Relaxed structures: LaAl3O6

Films of LaAl3O6 with (001) faces were cut to different thicknesses. Each has the bulk's composition, and bare surfaces. Indices refer to the conventional cell of the ordered crystal (C2/c). The in-plane lattice was held at the bulk's, and all atoms relaxed.

LaAl3O6 (C2/c), relaxed in HSE06:
{"group": "C2/c", "cell": {"a": 10.82, "b": 8.894, "c": 6.216, "beta": 119.06}, "sites": [["Al", "4e", 0, 0.192, 0.25], ["Al", "8f", 0.2049, 0.4403, 0.6752], ["La", "4e", 0, 0.186, 0.75], ["O", "8f", 0.1023, 0.2841, 0.5224], ["O", "8f", 0.1095, 0.0818, 0.1799], ["O", "8f", 0.1734, 0.4303, 0.9354]]}

LaAl3O6 (C2/c), relaxed in PBEsol:
{"group": "C2/c", "cell": {"a": 10.767, "b": 8.829, "c": 6.219, "beta": 118.87}, "sites": [["Al", "4e", 0, 0.1899, 0.25], ["Al", "8f", 0.2034, 0.4421, 0.6771], ["La", "4e", 0, 0.1855, 0.75], ["O", "8f", 0.1037, 0.2826, 0.5226], ["O", "8f", 0.1097, 0.0777, 0.1781], ["O", "8f", 0.17, 0.4265, 0.9362]]}

LaAl3O6 (C2/c), relaxed in r2SCAN:
{"group": "C2/c", "cell": {"a": 10.783, "b": 8.888, "c": 6.23, "beta": 119.03}, "sites": [["Al", "4e", 0, 0.1917, 0.25], ["Al", "8f", 0.2042, 0.4411, 0.6754], ["La", "4e", 0, 0.185, 0.75], ["O", "8f", 0.103, 0.2841, 0.5214], ["O", "8f", 0.1097, 0.0804, 0.1808], ["O", "8f", 0.1725, 0.4292, 0.9356]]}

LaAl3O6 (C2/c), relaxed in r2SCAN+D3(BJ)-ATM:
{"group": "C2/c", "cell": {"a": 10.738, "b": 8.859, "c": 6.219, "beta": 118.97}, "sites": [["Al", "4e", 0, 0.1913, 0.25], ["Al", "8f", 0.2036, 0.4416, 0.6759], ["La", "4e", 0, 0.1846, 0.75], ["O", "8f", 0.1034, 0.284, 0.5212], ["O", "8f", 0.1099, 0.0794, 0.1806], ["O", "8f", 0.1717, 0.4282, 0.936]]}

The (001) surface of LaAl3O6 (C2/c), 5.4 Å film, relaxed in HSE06:
20
Lattice="7.0034 0.0079 0 -1.3638 6.8694 0 0 0 18.1999" pbc="T T F"
La 2.016 6.725 6.342
O 0.029 6.095 6.375
O 3.222 5.008 6.62
O 6.69 1.329 7.56
Al -0.664 6.823 7.791
Al 3.914 4.545 8.098
O 2.356 0.581 8.408
O 4.352 2.858 8.356
O 5.174 5.712 8.711
Al 5.982 2.205 8.815
Al 3.358 1.638 9.385
O 2.802 5 9.489
O 4.988 0.985 9.844
O -0.019 3.254 9.792
Al 4.062 6.168 10.102
Al 1.636 3.881 10.409
O 2.65 2.514 10.64
O 4.754 5.704 11.58
O 0.943 4.609 11.825
La 5.96 3.987 11.858

The (001) surface of LaAl3O6 (C2/c), 5.4 Å film, relaxed in PBEsol:
20
Lattice="6.9619 -0.0002 0 -1.3636 6.8271 0 0 0 18.1999" pbc="T T F"
O 0.14 6.056 6.41
La 2.097 6.786 6.44
O 3.275 5.036 6.584
O 6.559 1.218 7.473
Al -0.651 6.753 7.795
Al 3.894 4.518 8.082
O 4.306 2.815 8.324
O 2.294 0.621 8.486
Al 5.95 2.151 8.755
O 5.177 5.632 8.762
Al 3.33 1.657 9.445
O 2.74 5.002 9.438
O 0.025 3.186 9.714
O 4.974 0.992 9.876
Al 4.023 6.117 10.118
Al 1.606 3.881 10.405
O 2.721 2.589 10.726
O 4.642 5.599 11.616
La 5.82 3.848 11.759
O 0.815 4.578 11.79

The (001) surface of LaAl3O6 (C2/c), 5.4 Å film, relaxed in r2SCAN:
20
Lattice="6.9866 0.0183 0 -1.3503 6.8549 0 0 0 18.1999" pbc="T T F"
La 2.12 6.783 6.446
O 0.156 6.043 6.47
O 3.341 5.049 6.587
O 6.593 1.217 7.504
Al -0.628 6.772 7.835
Al 3.946 4.545 8.089
O 4.343 2.848 8.341
O 2.298 0.643 8.508
Al 5.976 2.167 8.759
O 5.207 5.67 8.785
Al 3.347 1.682 9.44
O 2.766 5.035 9.415
O 0.039 3.188 9.692
O 4.981 1.002 9.859
Al 4.027 6.159 10.111
Al 1.614 3.914 10.365
O 2.73 2.633 10.696
O 4.632 5.655 11.613
O 0.83 4.644 11.73
La 5.853 3.922 11.754

The (001) surface of LaAl3O6 (C2/c), 5.4 Å film, relaxed in r2SCAN+D3(BJ)-ATM:
20
Lattice="6.9605 0.0204 0 -1.3431 6.8297 0 0 0 18.1999" pbc="T T F"
O 0.187 6.012 6.49
La 2.141 6.783 6.472
O 3.36 5.046 6.578
O 6.547 1.185 7.49
Al -0.618 6.736 7.844
Al 3.938 4.531 8.085
O 4.322 2.832 8.332
O 2.276 0.653 8.532
Al 5.957 2.153 8.745
O 5.2 5.638 8.805
O 2.747 5.03 9.395
Al 3.333 1.686 9.455
O 0.053 3.166 9.668
O 4.967 1.007 9.868
Al 4.008 6.137 10.115
Al 1.604 3.912 10.356
O 2.743 2.654 10.71
O 4.586 5.622 11.622
La 5.806 3.885 11.728
O 0.799 4.636 11.71

The (001) surface of LaAl3O6 (C2/c), 8.2 Å film, relaxed in HSE06:
30
Lattice="7.0034 0.0079 0 -1.3638 6.8694 0 0 0 20.923" pbc="T T F"
O 3.163 5.739 6.843
O 0.132 6.152 6.85
La 3.266 0.509 7.122
O -0.268 1.488 7.17
Al 6.397 2.996 7.816
O 4.755 3.476 7.895
Al 0.451 0.088 7.961
Al 3.785 4.926 8.178
O 4.953 6.07 9.024
O 1.707 0.67 9.076
O 0.076 3.423 9.307
O 2.756 4.37 9.503
O 4.338 0.85 9.735
Al 1.457 3.538 10.378
Al 5.718 0.044 10.545
Al 2.724 0.738 10.461
La 4.797 3.265 10.461
O 2.517 2.343 11.188
O 6.28 1.48 11.42
O 4.512 5.537 11.616
O 1.493 6.597 11.847
O 0.513 3.96 11.899
Al -0.38 2.591 12.745
O 5.011 3.265 13.028
Al 1.167 5.251 12.962
Al 4.219 4.782 13.107
La 2.393 1.225 13.801
O 2.681 4.821 13.753
O 0.538 2.14 14.08
O 0.174 6.118 14.073

The (001) surface of LaAl3O6 (C2/c), 8.2 Å film, relaxed in PBEsol:
30
Lattice="6.9619 -0.0002 0 -1.3636 6.8271 0 0 0 20.923" pbc="T T F"
O 3.175 5.744 6.836
O 0.216 6.133 6.885
O 6.612 1.407 7.146
La 3.324 0.586 7.181
Al 6.322 2.927 7.794
O 4.665 3.392 7.868
Al 0.465 0.067 7.963
Al 3.738 4.875 8.167
O 1.663 0.755 9.092
O 4.95 5.96 9.053
O 0.047 3.401 9.283
O 2.727 4.34 9.517
O 4.318 0.845 9.676
Al 1.427 3.495 10.381
Al 5.669 0.016 10.542
Al 2.717 0.742 10.461
La 4.804 3.287 10.461
O 2.505 2.332 11.247
O 6.243 1.456 11.406
O 4.483 5.471 11.64
O 1.572 6.539 11.831
O 0.434 3.954 11.87
Al -0.392 2.553 12.756
Al 1.132 5.229 12.96
O 4.934 3.172 13.055
Al 4.153 4.706 13.129
La 2.445 1.307 13.742
O 2.606 4.693 13.777
O 0.167 6.173 14.038
O 0.57 2.171 14.087

The (001) surface of LaAl3O6 (C2/c), 8.2 Å film, relaxed in r2SCAN:
30
Lattice="6.9866 0.0183 0 -1.3503 6.8549 0 0 0 20.923" pbc="T T F"
O 3.199 5.762 6.835
O 0.187 6.136 6.873
La 3.298 0.56 7.14
O 6.678 1.453 7.174
Al 6.374 2.974 7.798
O 4.728 3.454 7.872
Al 0.462 0.063 7.972
Al 3.779 4.917 8.17
O 4.968 6.026 9.044
O 1.685 0.701 9.092
O 0.081 3.406 9.285
O 2.744 4.378 9.497
O 4.337 0.856 9.72
Al 1.451 3.537 10.373
Al 5.709 0.045 10.55
Al 2.725 0.749 10.461
La 4.814 3.296 10.461
O 2.514 2.351 11.203
O 6.281 1.478 11.426
O 4.498 5.531 11.638
O 1.531 6.574 11.831
O 0.475 3.963 11.879
Al -0.38 2.581 12.753
Al 1.146 5.25 12.951
O 4.986 3.242 13.051
Al 4.193 4.763 13.125
O 2.642 4.763 13.749
La 2.428 1.273 13.783
O 0.168 6.151 14.05
O 0.561 2.177 14.088

The (001) surface of LaAl3O6 (C2/c), 8.2 Å film, relaxed in r2SCAN+D3(BJ)-ATM:
30
Lattice="6.9605 0.0204 0 -1.3431 6.8297 0 0 0 20.923" pbc="T T F"
O 3.196 5.748 6.832
O 0.192 6.076 6.898
La 3.282 0.563 7.149
O -0.283 1.435 7.169
Al 6.357 2.975 7.79
O 4.704 3.431 7.865
Al 0.46 0.054 7.977
Al 3.762 4.896 8.165
O 4.952 5.995 9.048
O 1.675 0.703 9.096
O 0.078 3.402 9.283
O 2.731 4.372 9.501
O 4.325 0.857 9.713
Al 1.444 3.526 10.374
Al 5.69 0.044 10.549
Al 2.717 0.75 10.461
La 4.805 3.296 10.461
O 2.508 2.347 11.21
O 6.266 1.473 11.422
O 4.492 5.511 11.64
O 1.533 6.548 11.827
O 0.463 3.947 11.875
Al -0.381 2.566 12.758
Al 1.134 5.23 12.946
O 4.958 3.223 13.058
Al 4.187 4.754 13.133
La 2.424 1.267 13.774
O 2.634 4.772 13.754
O 0.131 6.126 14.025
O 0.565 2.177 14.091

The (001) surface of LaAl3O6 (C2/c), 10.9 Å film, relaxed in HSE06:
40
Lattice="7.0034 0.0079 0 -1.3638 6.8694 0 0 0 23.6461" pbc="T T F"
O 2.897 4.449 6.143
La 1.732 6.221 6.695
O -0.141 5.478 7.144
O 6.336 0.614 7.549
Al 3.276 3.853 7.65
O 4.536 2.965 8.258
Al -0.753 6.58 8.335
Al 5.791 1.835 8.564
O 2.211 0.555 8.651
O 2.279 4.605 8.83
O -0.05 2.807 9.407
O 5.605 6.118 9.927
O 4.873 1.048 9.981
Al 1.346 3.668 9.991
Al 3.085 0.988 10.089
O 2.584 2.593 10.667
La 5.178 3.839 10.742
Al 5.96 0.132 11.095
O 0.556 4.36 11.432
O 2.858 0.145 11.603
O 4.149 5.611 12.043
O 6.45 1.397 12.214
Al 1.047 5.624 12.551
La 1.829 1.917 12.904
O 4.423 3.163 12.979
Al 3.921 4.769 13.557
Al 5.661 2.088 13.655
O 2.133 4.708 13.665
O 0.038 6.508 13.719
O 0.053 2.941 14.239
O 4.727 1.151 14.816
O 4.796 5.201 14.995
Al 1.215 3.921 15.082
Al -0.608 6.037 15.311
O 2.471 2.791 15.388
Al 3.731 1.903 15.997
O 0.67 5.142 16.097
O 0.144 0.27 16.502
La 3.911 6.404 16.951
O 4.11 1.307 17.503

The (001) surface of LaAl3O6 (C2/c), 10.9 Å film, relaxed in PBEsol:
40
Lattice="6.9619 -0.0002 0 -1.3636 6.8271 0 0 0 23.6461" pbc="T T F"
O 2.924 4.523 6.157
La 1.824 6.322 6.713
O -0.053 5.497 7.053
O 6.233 0.546 7.515
Al 3.25 3.891 7.671
O 4.482 2.93 8.253
Al -0.752 6.514 8.278
Al 5.758 1.807 8.539
O 2.17 0.603 8.637
O 2.274 4.67 8.867
O -0.039 2.805 9.373
O 5.576 6.021 9.884
O 4.851 1.034 9.977
Al 1.336 3.688 10
Al 3.056 0.996 10.083
O 2.6 2.622 10.669
La 5.125 3.761 10.742
Al 5.959 0.106 11.069
O 0.519 4.316 11.466
O 2.812 0.159 11.604
O 4.146 5.552 12.042
O 6.44 1.396 12.18
Al 1 5.605 12.577
La 1.834 1.95 12.904
O 4.359 3.089 12.977
Al 5.623 2.023 13.646
Al 3.903 4.715 13.564
O 2.107 4.678 13.669
O 0.019 6.517 13.762
O 0.036 2.907 14.273
O 4.685 1.041 14.779
O 4.788 5.109 15.009
Al 1.2 3.905 15.107
O 2.476 2.781 15.393
Al -0.615 6.025 15.368
Al 3.709 1.821 15.975
O 0.725 5.165 16.131
O 0.049 0.215 16.593
La 3.771 6.217 16.933
O 4.034 1.188 17.489

The (001) surface of LaAl3O6 (C2/c), 10.9 Å film, relaxed in r2SCAN:
40
Lattice="6.9866 0.0183 0 -1.3503 6.8549 0 0 0 23.6461" pbc="T T F"
O 2.939 4.54 6.161
La 1.83 6.35 6.691
O -0.034 5.513 7.102
O 6.303 0.582 7.54
Al 3.271 3.895 7.661
O 4.509 2.928 8.202
Al -0.716 6.554 8.311
Al 5.786 1.832 8.543
O 2.195 0.595 8.66
O 2.319 4.638 8.885
O -0.039 2.818 9.37
O 5.622 6.102 9.909
O 4.873 1.055 9.974
Al 1.348 3.676 10
Al 3.083 0.99 10.096
O 2.595 2.602 10.673
La 5.143 3.822 10.728
Al 5.971 0.141 11.083
O 0.548 4.336 11.453
O 2.844 0.14 11.604
O 4.154 5.616 12.042
O 6.45 1.42 12.193
Al 1.028 5.615 12.563
La 1.856 1.934 12.918
O 4.403 3.154 12.973
Al 5.65 2.081 13.646
Al 3.915 4.766 13.55
O 2.126 4.701 13.672
O 0.026 6.509 13.737
O 0.051 2.92 14.277
O 4.68 1.118 14.761
O 4.803 5.161 14.986
Al 1.212 3.924 15.103
Al -0.623 6.038 15.335
O 2.49 2.828 15.444
Al 3.727 1.861 15.985
O 0.695 5.174 16.106
O 0.046 0.225 16.544
La 3.818 6.261 16.955
O 4.059 1.217 17.486

The (001) surface of LaAl3O6 (C2/c), 10.9 Å film, relaxed in r2SCAN+D3(BJ)-ATM:
40
Lattice="6.9605 0.0204 0 -1.3431 6.8297 0 0 0 23.6461" pbc="T T F"
O 2.95 4.56 6.172
La 1.848 6.373 6.694
O -0.006 5.498 7.094
O 6.27 0.566 7.539
Al 3.268 3.91 7.672
O 4.487 2.912 8.197
Al -0.706 6.519 8.307
Al 5.772 1.826 8.54
O 2.182 0.604 8.663
O 2.326 4.649 8.905
O -0.029 2.814 9.361
O 5.609 6.07 9.905
O 4.86 1.052 9.972
Al 1.349 3.675 10.003
Al 3.073 0.988 10.096
O 2.598 2.602 10.672
La 5.118 3.796 10.731
Al 5.956 0.138 11.079
O 0.545 4.315 11.462
O 2.831 0.142 11.603
O 4.143 5.596 12.043
O 6.429 1.422 12.184
Al 1.018 5.6 12.568
La 1.856 1.942 12.915
O 4.376 3.135 12.974
Al 5.625 2.062 13.643
Al 3.901 4.75 13.551
O 2.114 4.686 13.674
O 0.022 6.497 13.741
O 0.042 2.903 14.286
O 4.648 1.089 14.741
O 4.792 5.134 14.983
Al 1.202 3.911 15.106
Al -0.624 6.028 15.339
O 2.487 2.826 15.449
Al 3.706 1.827 15.974
O 0.704 5.171 16.107
O 0.019 0.219 16.552
La 3.783 6.194 16.952
O 4.024 1.178 17.474
